Crystal record: Cs3LaLu2S6 (Cm)

This crystal was built from CsScS2 (R3m) by replacing 33.3% of the Sc by La in an ordered pattern, then replacing Sc by Lu.

Structure relaxed by r2SCAN in our DFT code. Also run on that structure: the hybrid HSE06 (VASP). Relaxed separately: PBEsol (our DFT code) and the machine-learned potential PET-OMat-S.

Computing times, on virtual CPUs of a shared AMD EPYC server
Method | k-points | One run
r2SCAN (our DFT code) | 4×4×3 | 92 s on 1 CPU
PBEsol (our DFT code) | 4×4×3 | 60 s on 1 CPU
r2SCAN+SOC (our DFT code) | 4×4×3 | 9.9 min on 6 CPUs
DD-r2SCANH (VASP) | 2×2×2 | not given
HSE06 (VASP) | 3×3×2 | not given
PET-OMat-S | n/a | under 1 s on 1 CPU
One run is the wall time to compute the 12-atom cell from scratch, at fixed geometry with those k-points, plus any analysis of its bands, orbitals and charges, which differs between methods. One run of DD-r2SCANH (VASP) leaves out the run for its permittivity. Semilocal runs correct the energies, forces and stresses of HSE06 (VASP) for a coarse k-mesh, and a single run's time leaves them out.

The formation energy's elemental references include the S8 molecule. The HSE06 k-mesh is coarse, which can put its gap about 0.05 eV off.

data_Cs3LaLu2S6
_symmetry_space_group_name_H-M 'Cm'
_symmetry_Int_Tables_number 8
_cell_length_a 7.1
_cell_length_b 12.295
_cell_length_c 8.46
_cell_angle_alpha 90
_cell_angle_beta 106.29
_cell_angle_gamma 90
loop_
_atom_site_label
_atom_site_fract_x
_atom_site_fract_y
_atom_site_fract_z
S1 0.2207 0.3254 0.6871
S2 0.246 0 0.6871
S3 0.4213 0 0.325
S4 0.4516 0.3229 0.3248
La1 0.834 0 0.5017
Lu1 0.3357 0.1667 0.5069
Cs1 0.1652 0.1652 0
Cs2 0.6691 0 0.999

Lu has 6 S at 2.73 to 2.74 Å.

At 0 K, r2SCAN finds no imaginary vibration at the zone centre.

Property | r2SCAN | HSE06 | PBEsol | PET-OMat-S
Band gap (eV) | 2.75 | 3.31 | 2.21 | n/a
Formation energy (eV/atom) | −2.114 | n/a | −1.855 | −1.824
Volume per atom (Å³) | 29.53 | n/a | 28.34 | 29.80
Mean static permittivity | 12.0 | n/a | 13.1 | n/a
Bulk modulus (GPa) | n/a | n/a | 44 | 39
Mean electronic permittivity | 4.60 | n/a | 5.26 | n/a
Shear modulus (GPa) | n/a | n/a | 23 | 21
Debye temperature from elasticity (K) | n/a | n/a | 229 | 220

In r2SCAN the gap is indirect; the valence edge is mainly S p; the conduction edge is mainly Lu d, La d and Cs d.